Relaxed structures: VNbO4

In VNbO4, a fraction x of the V atoms was replaced by Ti. Every composition used one cell of 12 atoms with 2 of these sites, and the atoms and the lattice relaxed.

VNbO4 (F222), spin-polarized, relaxed in PBEsol (VASP):
{"group": "F222", "cell": {"a": 5.456, "b": 5.457, "c": 9.629}, "sites": [["Nb", "4d", 0.25, 0.25, 0.75], ["O", "8g", 0, 0, 0.2098], ["O", "8h", 0.25, 0.25, 0.5418], ["V", "4a", 0, 0, 0]]}
